Relaxed structures from a DFT study of Er on C's site in C (Fd-3m)

They can include metastable forms and reference structures, such as a clean host or a free molecule. Learned potentials proposed many of the starting structures, and made any amorphous part.

A periodic cell (C127Er, charge +1, atomic moments summing to 2 μB), relaxed in r2SCAN:
128
Lattice="7.1195 -7.1195 0 7.1195 0 7.1195 0 -7.1195 7.1195" pbc="T T T"
C 4.853 -3.946 1.341
C 3.127 -2.221 1.324
C 1.465 -0.547 1.445
C 6.429 -5.482 1.665
C 7.581 -8.454 2.236
C 3.985 -4.871 2.23
C 2.221 -3.099 2.219
C 5.748 -6.637 2.283
C 6.681 -7.546 3.123
C 8.459 -5.768 3.126
C 3.109 -3.983 3.107
C 1.329 -2.219 3.121
C 4.888 -2.203 3.106
C 3.126 -0.422 3.123
C 4.858 -5.766 3.152
C 6.675 -3.945 3.158
C 7.563 -10.211 3.993
C 5.787 -8.439 4.005
C 9.34 -8.436 4.001
C 4.003 -6.663 4.005
C 7.566 -6.657 4.01
C 2.23 -4.873 3.985
C 5.779 -4.873 4.022
C 4.001 -3.097 3.999
C 6.675 -2.255 4.847
C 4.854 -0.439 4.849
C 6.678 -9.328 4.893
C 4.899 -7.551 4.895
C 8.456 -7.548 4.894
C 3.15 -5.767 4.858
C 6.676 -5.769 4.899
C 10.237 -5.772 4.894
C 1.344 -3.953 4.855
C 4.895 -3.991 4.894
C 8.459 -3.993 4.895
C 3.109 -2.205 4.885
C 7.599 -11.953 5.736
C 2.275 -6.659 5.747
C 5.786 -10.219 5.784
C 9.35 -10.202 5.775
C 4.01 -8.442 5.782
C 7.565 -8.437 5.783
C 11.105 -8.447 5.773
C 5.787 -6.661 5.784
C 9.343 -6.659 5.783
C 4.021 -4.876 5.778
C 7.567 -4.883 5.784
C 5.779 -3.12 5.775
C 1.651 -5.511 6.415
C 6.432 -0.762 6.388
C 6.686 -11.093 6.688
C 4.898 -9.329 6.675
C 8.458 -9.322 6.671
C 3.13 -7.554 6.677
C 10.23 -7.552 6.67
C 6.678 -7.549 6.673
C 4.903 -5.771 6.672
C 8.457 -5.771 6.673
C 12.006 -5.783 6.685
C 3.15 -3.956 6.669
C 6.676 -3.997 6.671
C 10.237 -3.993 6.674
C 4.857 -2.25 6.668
C 8.459 -2.225 6.67
Er 7.342 -13.615 7.402
C 12.868 -8.501 7.539
C 9.394 -11.964 7.561
C 5.734 -11.941 7.613
C 3.995 -10.21 7.564
C 7.569 -10.207 7.568
C 11.122 -10.222 7.564
C 2.244 -8.46 7.576
C 5.786 -8.437 7.562
C 9.344 -8.438 7.563
C 4.013 -6.66 7.562
C 7.565 -6.66 7.562
C 11.117 -6.663 7.565
C 5.787 -4.883 7.563
C 9.343 -4.882 7.561
C 7.566 -3.108 7.559
C 12.016 -7.544 8.445
C 6.681 -2.222 8.448
C 8.453 -11.097 8.456
C 6.675 -9.321 8.455
C 10.238 -9.328 8.452
C 4.899 -7.55 8.451
C 8.457 -7.549 8.451
C 3.13 -5.775 8.455
C 6.677 -5.771 8.451
C 10.23 -5.768 8.454
C 4.899 -3.993 8.453
C 8.456 -3.993 8.45
C 11.13 -12 9.344
C 9.35 -10.216 9.346
C 12.906 -10.223 9.341
C 4.003 -8.436 9.338
C 7.567 -8.438 9.34
C 11.13 -8.44 9.342
C 5.786 -6.66 9.339
C 9.344 -6.661 9.339
C 7.565 -4.881 9.339
C 9.363 -13.794 9.36
C 7.559 -11.942 9.414
C 5.776 -10.198 9.35
C 10.24 -11.111 10.235
C 8.458 -9.329 10.231
C 12.021 -9.331 10.232
C 6.675 -7.553 10.223
C 10.238 -7.55 10.229
C 4.898 -5.773 10.231
C 8.458 -5.77 10.224
C 6.678 -3.991 10.23
C 11.114 -13.781 11.112
C 9.348 -12 11.128
C 12.906 -12.002 11.121
C 7.569 -10.221 11.122
C 11.129 -10.221 11.123
C 5.777 -8.448 11.1
C 9.35 -8.444 11.118
C 7.569 -6.666 11.11
C 12.021 -11.114 12.016
C 10.24 -9.333 12.013
C 8.453 -7.554 11.999
C 6.687 -5.786 11.995
C 12.854 -13.831 12.844
C 7.559 -8.513 12.844
C 11.127 -12.002 12.904
C 9.349 -10.227 12.901

A periodic cell (C127Er, charge -1), relaxed in r2SCAN:
128
Lattice="7.1195 -7.1195 0 7.1195 0 7.1195 0 -7.1195 7.1195" pbc="T T T"
C 4.86 -3.984 1.346
C 3.133 -2.254 1.334
C 1.493 -0.602 1.482
C 6.421 -5.541 1.657
C 3.99 -4.907 2.244
C 2.225 -3.132 2.232
C 7.589 -8.487 2.25
C 5.737 -6.661 2.3
C 6.679 -7.577 3.132
C 8.456 -5.802 3.13
C 3.114 -4.019 3.121
C 1.328 -2.253 3.136
C 4.896 -2.237 3.12
C 3.132 -0.45 3.136
C 4.86 -5.813 3.167
C 6.688 -3.984 3.166
C 7.571 -10.244 4.007
C 5.791 -8.472 4.018
C 9.345 -8.469 4.014
C 4.007 -6.691 4.017
C 7.567 -6.69 4.019
C 2.235 -4.908 4
C 5.782 -4.908 4.033
C 4.005 -3.13 4.013
C 6.682 -9.364 4.907
C 4.902 -7.584 4.907
C 8.458 -7.581 4.906
C 3.158 -5.812 4.87
C 6.679 -5.802 4.911
C 10.24 -5.805 4.907
C 1.341 -3.989 4.872
C 4.902 -4.025 4.908
C 8.46 -4.025 4.907
C 6.689 -2.282 4.868
C 3.114 -2.238 4.902
C 4.861 -0.463 4.867
C 2.291 -6.662 5.749
C 7.634 -11.989 5.751
C 5.795 -10.258 5.802
C 9.355 -10.237 5.791
C 4.014 -8.473 5.798
C 7.569 -8.472 5.797
C 11.109 -8.48 5.789
C 5.791 -6.694 5.797
C 9.346 -6.693 5.797
C 4.025 -4.908 5.791
C 7.569 -4.915 5.798
C 5.782 -3.15 5.79
C 6.424 -0.774 6.427
C 1.641 -5.568 6.451
C 6.696 -11.139 6.702
C 4.902 -9.364 6.688
C 8.462 -9.358 6.686
C 3.13 -7.579 6.683
C 6.681 -7.583 6.686
C 10.233 -7.586 6.685
C 4.906 -5.802 6.685
C 8.46 -5.804 6.686
C 12.013 -5.819 6.702
C 3.158 -3.987 6.695
C 6.679 -4.028 6.684
C 10.24 -4.024 6.688
C 4.86 -2.284 6.695
C 8.457 -2.248 6.684
Er 7.395 -13.673 7.439
C 9.41 -11.986 7.545
C 12.857 -8.535 7.545
C 5.737 -11.982 7.637
C 11.127 -10.254 7.573
C 3.998 -10.243 7.58
C 7.572 -10.248 7.58
C 2.248 -8.489 7.592
C 5.79 -8.472 7.576
C 9.347 -8.472 7.577
C 4.014 -6.691 7.574
C 7.569 -6.694 7.576
C 11.121 -6.697 7.58
C 5.791 -4.915 7.576
C 9.346 -4.914 7.576
C 7.567 -3.136 7.573
C 8.459 -11.141 8.463
C 6.679 -9.358 8.469
C 10.24 -9.364 8.466
C 4.902 -7.581 8.464
C 8.46 -7.583 8.466
C 12.017 -7.579 8.462
C 3.13 -5.8 8.462
C 6.681 -5.804 8.466
C 10.233 -5.802 8.469
C 4.902 -4.024 8.466
C 8.458 -4.024 8.464
C 6.679 -2.249 8.46
C 9.368 -13.829 9.37
C 7.541 -11.983 9.414
C 11.133 -12.034 9.355
C 9.349 -10.253 9.357
C 12.91 -10.255 9.355
C 5.781 -10.235 9.363
C 4.008 -8.469 9.352
C 7.569 -8.473 9.355
C 11.129 -8.473 9.356
C 5.79 -6.693 9.354
C 9.347 -6.694 9.355
C 7.569 -4.914 9.355
C 10.242 -11.145 10.247
C 8.461 -9.364 10.247
C 12.022 -9.364 10.246
C 6.68 -7.586 10.24
C 10.24 -7.584 10.246
C 4.902 -5.805 10.247
C 8.462 -5.803 10.241
C 6.682 -4.024 10.246
C 11.118 -13.816 11.126
C 9.348 -12.035 11.138
C 12.914 -12.039 11.141
C 7.565 -10.253 11.137
C 11.131 -10.256 11.138
C 5.782 -8.48 11.118
C 9.348 -8.474 11.136
C 7.573 -6.698 11.131
C 12.026 -11.15 12.032
C 10.242 -9.365 12.027
C 8.459 -7.58 12.025
C 6.696 -5.82 12.021
C 12.858 -13.874 12.865
C 11.132 -12.038 12.921
C 9.348 -10.256 12.917
C 7.543 -8.531 12.867

A periodic cell (C279Er, charge -1), relaxed in r2SCAN:
280
Lattice="0 -7.1195 10.6792 -7.1195 -10.6792 0 10.6792 0 -7.1195" pbc="T T T"
Er 3.998 -10.236 -6.678
C 9.291 -1.389 -6.711
C 4.886 -7.553 -5.79
C 6.675 -5.779 -5.785
C 8.45 -4.009 -5.784
C 8.443 -0.441 -5.791
C 2.861 -9.091 -5.53
C 5.78 -6.672 -4.896
C 7.562 -4.894 -4.892
C 5.78 -3.115 -4.893
C 9.345 -3.116 -4.895
C 7.562 -1.334 -4.896
C 2.171 -10.197 -4.842
C 3.965 -8.4 -4.842
C 3.117 -11.118 -3.995
C 1.284 -9.345 -3.956
C 4.886 -9.346 -3.997
C 6.668 -7.565 -4.008
C 3.113 -7.513 -3.957
C 4.891 -5.776 -4
C 6.674 -4.002 -4.004
C 4.892 -2.226 -4.003
C 8.456 -2.222 -4.008
C 6.669 -0.445 -4.002
C 2.224 -12.012 -3.114
C 0.417 -10.231 -3.087
C 4.002 -10.231 -3.109
C 5.778 -8.453 -3.116
C 2.212 -8.443 -3.091
C 0.442 -6.67 -3.112
C 7.56 -6.676 -3.118
C 3.997 -6.645 -3.088
C 2.223 -4.888 -3.109
C 5.784 -4.89 -3.115
C 4.002 -3.112 -3.111
C 7.566 -3.112 -3.117
C 5.784 -1.337 -3.114
C 3.113 -12.907 -2.221
C -2.22 -11.124 -2.227
C 1.328 -11.123 -2.218
C 4.893 -11.121 -2.222
C -0.459 -9.343 -2.209
C 3.108 -9.339 -2.217
C 1.328 -7.557 -2.213
C 4.887 -7.557 -2.223
C -0.444 -5.782 -2.224
C 3.114 -5.769 -2.209
C 6.67 -5.784 -2.228
C 1.335 -4.006 -2.225
C 4.894 -4.002 -2.222
C 8.452 -4.004 -2.228
C 3.112 -2.222 -2.22
C 6.676 -2.226 -2.225
C 2.222 -13.795 -1.336
C 0.444 -12.016 -1.332
C 4.003 -12.007 -1.341
C -1.34 -10.232 -1.327
C 2.22 -10.232 -1.331
C 5.782 -10.231 -1.336
C 0.438 -8.45 -1.326
C 3.999 -8.451 -1.333
C 7.557 -8.455 -1.341
C -3.093 -8.443 -1.342
C -1.33 -6.668 -1.334
C 2.222 -6.668 -1.326
C 5.776 -6.675 -1.341
C 0.446 -4.894 -1.334
C 4.002 -4.889 -1.327
C 7.564 -4.895 -1.339
C 2.224 -3.114 -1.33
C 5.788 -3.115 -1.335
C 4.006 -1.334 -1.332
C 4.892 -12.89 -0.46
C 6.658 -7.564 -0.461
C 8.449 -5.787 -0.453
C 3.114 -14.682 -0.45
C 1.333 -12.906 -0.443
C -3.995 -11.119 -0.438
C -0.446 -11.124 -0.442
C 3.11 -11.122 -0.446
C -2.221 -9.341 -0.442
C 1.331 -9.342 -0.442
C 4.888 -9.343 -0.447
C -0.446 -7.56 -0.44
C 3.111 -7.562 -0.442
C -3.959 -7.515 -0.443
C -2.212 -5.77 -0.444
C 1.335 -5.782 -0.44
C 4.893 -5.785 -0.444
C -0.444 -4.008 -0.446
C 3.12 -4.006 -0.439
C 6.676 -4.008 -0.445
C 1.331 -2.233 -0.438
C 4.901 -2.229 -0.443
C 0.447 -13.798 0.447
C 4.006 -13.768 0.417
C -1.331 -12.016 0.447
C 2.221 -12.012 0.444
C 5.783 -12.008 0.438
C -3.109 -10.232 0.448
C 0.443 -10.232 0.447
C 3.999 -10.233 0.442
C -1.334 -8.45 0.448
C 2.222 -8.453 0.447
C 5.775 -8.456 0.438
C -4.844 -8.402 0.41
C 0.445 -6.672 0.449
C 4.003 -6.675 0.446
C 7.538 -6.681 0.417
C -3.089 -6.646 0.443
C -1.329 -4.889 0.445
C 2.226 -4.896 0.449
C 5.79 -4.903 0.446
C 9.345 -4.898 0.443
C 0.447 -3.121 0.446
C 4.032 -3.14 0.452
C 2.276 -1.384 0.481
C 1.337 -14.689 1.337
C -3.956 -12.95 1.335
C -0.443 -12.907 1.335
C 3.112 -12.899 1.329
C -2.218 -11.126 1.339
C 1.332 -11.122 1.334
C 4.888 -11.123 1.331
C -3.997 -9.348 1.332
C -0.445 -9.341 1.337
C 3.111 -9.344 1.334
C 6.661 -9.349 1.328
C -2.22 -7.558 1.337
C 1.334 -7.563 1.337
C 4.891 -7.566 1.333
C 8.406 -7.565 1.285
C -0.444 -5.783 1.338
C 3.116 -5.787 1.337
C 6.672 -5.791 1.328
C 10.239 -5.793 1.324
C 1.338 -4.012 1.34
C 4.909 -4.02 1.334
C -0.441 -2.235 1.33
C -5.539 -11.369 1.581
C 4.04 -15.524 2.173
C -1.33 -13.8 2.225
C 2.224 -13.794 2.225
C -3.093 -12.023 2.235
C 0.444 -12.012 2.224
C 4 -12.012 2.221
C -1.333 -10.233 2.227
C 2.222 -10.233 2.223
C 5.775 -10.24 2.221
C -3.115 -8.454 2.224
C 0.445 -8.453 2.226
C 4.002 -8.456 2.223
C 7.54 -8.467 2.213
C -1.334 -6.673 2.228
C 2.225 -6.676 2.227
C 5.782 -6.679 2.222
C 9.292 -6.715 2.172
C 0.446 -4.898 2.229
C 4.01 -4.903 2.227
C 7.565 -4.901 2.225
C 2.235 -3.137 2.236
C -6.64 -12.063 2.275
C -4.846 -10.267 2.275
C 1.325 -16.472 3.118
C -0.447 -14.683 3.113
C 3.117 -14.676 3.12
C -2.216 -12.907 3.118
C 1.329 -12.899 3.114
C 4.89 -12.9 3.112
C -0.445 -11.122 3.116
C 3.111 -11.123 3.112
C 6.657 -11.137 3.114
C 8.404 -9.394 3.116
C -2.221 -9.343 3.119
C 1.334 -9.344 3.114
C 4.89 -9.347 3.113
C -0.444 -7.563 3.117
C 3.115 -7.567 3.114
C 6.665 -7.57 3.11
C -2.228 -5.786 3.116
C 1.336 -5.788 3.118
C 4.895 -5.789 3.114
C -0.446 -4.011 3.12
C 3.12 -4.016 3.12
C -5.787 -12.951 3.162
C -3.959 -11.119 3.161
C -1.336 -15.575 4.002
C 2.172 -15.523 4.042
C -3.112 -13.796 4.006
C 0.417 -13.769 4.005
C 4 -13.787 4.003
C -4.886 -12.021 4.025
C -1.337 -12.009 4.009
C 2.221 -12.01 4.003
C 5.775 -12.018 4.003
C 7.535 -10.262 4.001
C -3.092 -10.235 4.03
C 0.445 -10.233 4.004
C 4.002 -10.236 4.003
C -1.334 -8.453 4.004
C 2.225 -8.456 4.004
C 5.78 -8.458 4.003
C 0.446 -6.676 4.006
C 4.006 -6.679 4.004
C 7.557 -6.676 4.002
C -1.337 -4.898 4.005
C 2.228 -4.903 4.01
C 0.447 -3.142 4.031
C -0.45 -16.463 4.892
C -2.224 -14.684 4.892
C 1.286 -14.635 4.892
C -4.001 -12.906 4.901
C -0.458 -12.893 4.891
C 3.109 -12.895 4.897
C -2.215 -11.121 4.905
C 1.332 -11.123 4.893
C 4.89 -11.124 4.895
C -4.006 -9.342 4.895
C -0.444 -9.345 4.893
C 3.115 -9.346 4.892
C 6.666 -9.35 4.894
C -2.229 -7.565 4.891
C 1.336 -7.567 4.893
C 4.894 -7.568 4.893
C -0.446 -5.787 4.894
C 3.118 -5.79 4.894
C 1.335 -4.02 4.908
C -3.109 -15.575 5.778
C 0.422 -15.564 5.793
C -4.892 -13.794 5.784
C -1.341 -13.79 5.784
C 2.213 -13.77 5.794
C -3.113 -12.013 5.789
C 0.439 -12.014 5.78
C 4.002 -12.009 5.786
C -1.331 -10.239 5.784
C 2.225 -10.234 5.782
C 0.445 -8.456 5.781
C 4.004 -8.458 5.782
C -1.338 -6.677 5.78
C 2.227 -6.678 5.782
C 5.788 -6.674 5.778
C 0.446 -4.903 5.789
C -2.212 -16.464 6.661
C -4 -14.682 6.666
C -0.454 -14.678 6.678
C -2.227 -12.904 6.674
C 1.329 -12.893 6.679
C -4.007 -11.121 6.672
C -0.443 -11.135 6.663
C 3.113 -11.121 6.677
C -2.23 -9.348 6.664
C 1.334 -9.349 6.669
C -0.449 -7.569 6.666
C 3.119 -7.566 6.669
C 1.337 -5.788 6.67
C -3.088 -17.352 7.538
C -4.885 -15.567 7.542
C 0.443 -10.261 7.54
C -1.345 -8.466 7.541
C -1.336 -15.57 7.565
C -3.114 -13.792 7.562
C -1.336 -12.019 7.56
C -3.119 -10.236 7.56
C 2.224 -8.454 7.564
C 0.446 -6.678 7.558
C -3.957 -16.466 8.407
C -5.788 -14.637 8.406
C -4.004 -12.896 8.448
C -2.229 -11.131 8.448
C -0.442 -9.392 8.406
C 1.33 -7.561 8.446
C -2.218 -14.677 8.452
C -4.842 -17.319 9.293
C -4.888 -13.772 9.333
C -3.117 -12.014 9.34
C -1.344 -10.256 9.334
C 0.409 -8.508 9.294
C -5.533 -16.214 9.984
C -0.698 -7.82 9.981

A periodic cell (C279Er, charge +1), relaxed in r2SCAN:
280
Lattice="0 -7.1195 10.6792 -7.1195 -10.6792 0 10.6792 0 -7.1195" pbc="T T T"
Er 3.61 -10.236 -6.678
C 9.3 -1.415 -6.726
C 4.901 -7.538 -5.775
C 6.679 -5.776 -5.782
C 8.453 -4.009 -5.787
C 8.438 -0.432 -5.799
C 2.875 -8.983 -5.426
C 5.791 -6.661 -4.887
C 7.566 -4.892 -4.892
C 5.785 -3.113 -4.893
C 9.346 -3.115 -4.898
C 7.567 -1.334 -4.895
C 2.182 -10.182 -4.817
C 4.014 -8.358 -4.8
C 3.124 -11.108 -3.988
C 4.9 -9.334 -3.981
C 6.677 -7.56 -4.002
C 4.898 -5.768 -3.994
C 6.678 -3.999 -4.003
C 4.897 -2.224 -4.005
C 8.461 -2.22 -4.008
C 6.672 -0.441 -4.003
C 1.279 -9.314 -3.944
C 3.108 -7.484 -3.926
C 2.225 -12.009 -3.112
C 0.421 -10.23 -3.088
C 4.007 -10.222 -3.101
C 2.211 -8.426 -3.071
C 5.788 -8.447 -3.105
C 0.437 -6.667 -3.107
C 7.565 -6.672 -3.115
C 4.008 -6.632 -3.073
C 2.226 -4.886 -3.107
C 5.789 -4.886 -3.11
C 4.009 -3.113 -3.113
C 7.569 -3.111 -3.116
C 5.788 -1.336 -3.115
C 3.116 -12.904 -2.223
C -2.22 -11.124 -2.227
C 1.331 -11.121 -2.216
C 4.894 -11.121 -2.22
C -0.46 -9.339 -2.208
C 3.109 -9.335 -2.209
C 4.893 -7.553 -2.213
C 1.324 -7.549 -2.201
C -0.45 -5.785 -2.224
C 3.115 -5.762 -2.201
C 6.676 -5.782 -2.225
C 1.337 -4.011 -2.228
C 4.899 -3.999 -2.22
C 8.457 -4.003 -2.227
C 3.121 -2.226 -2.226
C 6.679 -2.224 -2.225
C 2.224 -13.794 -1.335
C 0.445 -12.014 -1.331
C 4.003 -12.01 -1.336
C -1.34 -10.233 -1.327
C 2.22 -10.231 -1.327
C 5.781 -10.232 -1.334
C -3.108 -8.452 -1.334
C 7.558 -8.457 -1.344
C 0.437 -8.449 -1.322
C 4.001 -8.448 -1.327
C -1.337 -6.673 -1.332
C 2.223 -6.663 -1.32
C 5.782 -6.671 -1.335
C 0.445 -4.899 -1.336
C 4.008 -4.886 -1.324
C 7.566 -4.893 -1.337
C 2.233 -3.123 -1.337
C 5.791 -3.114 -1.333
C 4.012 -1.336 -1.335
C 4.891 -12.899 -0.452
C 6.661 -7.567 -0.458
C 8.453 -5.788 -0.453
C -0.445 -4.016 -0.451
C 1.344 -2.248 -0.452
C 3.117 -14.685 -0.448
C 1.335 -12.905 -0.443
C -3.991 -11.127 -0.446
C -0.445 -11.123 -0.441
C 3.111 -11.124 -0.443
C -2.225 -9.342 -0.44
C 1.33 -9.341 -0.438
C 4.887 -9.344 -0.446
C -0.449 -7.561 -0.437
C 3.111 -7.56 -0.438
C -3.978 -7.534 -0.436
C -2.22 -5.778 -0.444
C 1.334 -5.782 -0.437
C 4.896 -5.783 -0.44
C 3.123 -4.006 -0.439
C 6.679 -4.006 -0.444
C 4.903 -2.228 -0.444
C 0.448 -13.797 0.447
C 4.005 -13.784 0.433
C -1.332 -12.015 0.447
C 2.222 -12.014 0.447
C 5.779 -12.014 0.441
C -3.111 -10.233 0.448
C 0.443 -10.233 0.449
C 3.999 -10.235 0.444
C 2.222 -8.452 0.449
C 5.773 -8.457 0.438
C -4.858 -8.426 0.438
C -3.099 -6.657 0.446
C 0.444 -6.672 0.45
C 4.003 -6.673 0.447
C 7.543 -6.68 0.419
C -1.332 -4.895 0.444
C 2.227 -4.895 0.448
C 5.79 -4.898 0.447
C 9.345 -4.9 0.442
C 0.452 -3.127 0.437
C 4.024 -3.129 0.449
C -1.336 -8.451 0.45
C 2.264 -1.362 0.456
C 1.34 -14.689 1.338
C -3.973 -12.933 1.33
C -0.443 -12.906 1.336
C 3.113 -12.903 1.334
C -2.221 -11.124 1.337
C 1.332 -11.124 1.336
C 4.886 -11.128 1.331
C 6.653 -9.357 1.322
C -3.994 -9.34 1.34
C -0.446 -9.343 1.338
C 3.111 -9.344 1.335
C -2.221 -7.558 1.339
C 1.333 -7.563 1.338
C 4.889 -7.566 1.333
C 8.401 -7.596 1.274
C -0.444 -5.784 1.338
C 3.116 -5.785 1.337
C 6.673 -5.792 1.331
C 10.243 -5.801 1.318
C 1.339 -4.01 1.337
C 4.904 -4.014 1.335
C -0.436 -2.241 1.32
C -5.614 -11.25 1.46
C 9.301 -6.728 2.146
C 4.036 -15.556 2.206
C -1.332 -13.797 2.224
C 2.223 -13.793 2.228
C -6.642 -12.033 2.244
C -3.105 -12.017 2.228
C 0.443 -12.013 2.224
C 4 -12.014 2.224
C -1.334 -10.233 2.226
C 2.223 -10.234 2.224
C 5.772 -10.243 2.22
C -3.11 -8.451 2.228
C 0.445 -8.454 2.226
C 4.001 -8.456 2.223
C 7.531 -8.476 2.204
C -1.332 -6.672 2.228
C 2.225 -6.675 2.226
C 5.779 -6.678 2.221
C 0.447 -4.896 2.226
C 4.007 -4.898 2.225
C 7.566 -4.898 2.223
C 2.231 -3.124 2.227
C -4.86 -10.242 2.251
C 1.319 -16.478 3.126
C -0.448 -14.684 3.116
C 3.121 -14.668 3.13
C -5.785 -12.927 3.139
C -2.223 -12.906 3.115
C 1.33 -12.899 3.116
C 4.892 -12.9 3.115
C -3.978 -11.116 3.144
C -0.447 -11.123 3.114
C 3.112 -11.123 3.113
C 6.658 -11.138 3.11
C 8.398 -9.406 3.085
C -2.221 -9.343 3.119
C 1.334 -9.344 3.113
C 4.889 -9.348 3.111
C -0.444 -7.563 3.116
C 3.114 -7.566 3.113
C 6.661 -7.572 3.107
C -2.224 -5.783 3.116
C 1.336 -5.786 3.115
C 4.893 -5.787 3.113
C -0.442 -4.007 3.116
C 3.116 -4.01 3.116
C -1.34 -15.573 4.003
C -3.116 -13.795 4.003
C 0.418 -13.771 4.005
C 4.006 -13.78 4.014
C -4.891 -12.014 4.013
C -1.34 -12.011 4.003
C 2.222 -12.009 4.004
C 5.779 -12.017 4.006
C 7.54 -10.261 4.001
C -3.102 -10.234 4.019
C 0.444 -10.234 4.001
C 4.003 -10.235 4.002
C -1.333 -8.454 4.003
C 2.225 -8.456 4.002
C 5.779 -8.459 4.002
C 0.446 -6.676 4.003
C 4.004 -6.677 4.003
C 7.547 -6.676 4.002
C -1.334 -4.894 4.003
C 2.226 -4.899 4.006
C 0.447 -3.127 4.016
C 2.18 -15.496 4.055
C -0.457 -16.459 4.897
C -2.23 -14.684 4.893
C 1.279 -14.624 4.922
C -4.006 -12.906 4.896
C -0.46 -12.896 4.891
C 3.111 -12.888 4.902
C -2.223 -11.126 4.896
C 1.332 -11.123 4.891
C 4.894 -11.121 4.895
C -4.005 -9.343 4.896
C -0.445 -9.348 4.889
C 3.116 -9.346 4.89
C 6.67 -9.346 4.89
C -2.226 -7.565 4.89
C 1.337 -7.567 4.89
C 4.893 -7.566 4.892
C -0.444 -5.786 4.892
C 3.115 -5.788 4.892
C 1.335 -4.012 4.9
C -3.116 -15.575 5.781
C 0.413 -15.555 5.802
C -4.896 -13.796 5.784
C -1.347 -13.791 5.784
C 2.212 -13.752 5.811
C -3.119 -12.016 5.784
C 0.437 -12.015 5.777
C 4.006 -12.005 5.79
C -1.336 -10.244 5.775
C 2.228 -10.236 5.778
C 0.447 -8.461 5.774
C 4.007 -8.457 5.78
C -1.336 -6.677 5.777
C 2.227 -6.679 5.779
C 5.784 -6.674 5.782
C 0.446 -4.9 5.785
C -2.221 -16.464 6.668
C -4.006 -14.686 6.67
C -0.465 -14.673 6.685
C -2.234 -12.908 6.671
C 1.325 -12.885 6.686
C -4.012 -11.127 6.67
C -0.45 -11.143 6.654
C 3.116 -11.119 6.677
C -2.235 -9.358 6.652
C 1.337 -9.353 6.66
C -0.447 -7.574 6.658
C 3.121 -7.567 6.666
C 1.338 -5.789 6.668
C -3.099 -17.354 7.548
C 0.448 -10.274 7.525
C -1.347 -8.483 7.521
C 0.45 -6.687 7.55
C -4.891 -15.576 7.554
C -1.343 -15.57 7.571
C -3.12 -13.797 7.563
C -1.341 -12.026 7.555
C -3.123 -10.243 7.554
C 2.233 -8.462 7.553
C -3.978 -16.472 8.426
C -5.788 -14.663 8.43
C -2.237 -11.146 8.439
C -0.451 -9.423 8.374
C 1.342 -7.574 8.43
C -2.229 -14.682 8.457
C -4.011 -12.906 8.451
C -4.859 -17.345 9.32
C -4.894 -13.787 9.344
C -3.122 -12.023 9.339
C -1.347 -10.277 9.316
C 0.455 -8.55 9.251
C -0.687 -7.927 9.875
C -5.614 -16.335 10.112
